Computed properties of Mn3Fe2Co3 (Pmm2)

Mn3Fe2Co3 was derived from Mn3Fe5 (Pmm2) by replacing 60% of the Fe by Co in an ordered pattern.

How was it computed?
We optimised the atoms and lattice with plane-wave PBEsol in our DFT code, keeping the symmetry. For comparison we relaxed it with the machine-learned potential MACE-MPA-0.

Computing times, on virtual CPUs of a shared AMD EPYC server
Method | k-points | One run
PBEsol (our DFT code) | 15×9×4 | 70 s on 2 CPUs
v2-sregTM (VASP) | 15×9×4 | not given
MACE-MPA-0 | n/a | under 1 s on 1 CPU
One run is the wall time to compute the 8-atom cell from scratch, at fixed geometry with those k-points, plus any analysis of its bands, orbitals and charges, which differs between methods.

The formation energy's elemental references include antiferromagnetic fcc Mn. The spins were started parallel, and another order may lie lower.

Where are the atoms?
The crystal is orthorhombic, Pmm2 (No. 25), with a = 2.431 Å, b = 3.884 Å, c = 8.512 Å. Its sites are Mn 1a (0, 0, 0.999), 1b (0, 1/2, 0.163), 1c (1/2, 0, 0.253); Fe 1a (0, 0, 0.498), 1b (0, 1/2, 0.665); Co 1c (1/2, 0, 0.750), 1d (1/2, 1/2, 0.415), 1d (1/2, 1/2, 0.916).

What does the calculation predict?
Property | Method and value
Formation energy (eV/atom) | MACE-MPA-0 gives 0.019
Volume per atom (Å³) | MACE-MPA-0 gives 10.77
Bulk modulus (GPa) | MACE-MPA-0 gives 152

r2SCAN in our DFT code has no result, as it relaxes the crystal to another structure. r2SCAN in the program GPAW has no result, as it didn't converge within the allowed steps.

What is known of its stability?
At 0 K, PBEsol finds no imaginary vibration at the zone centre.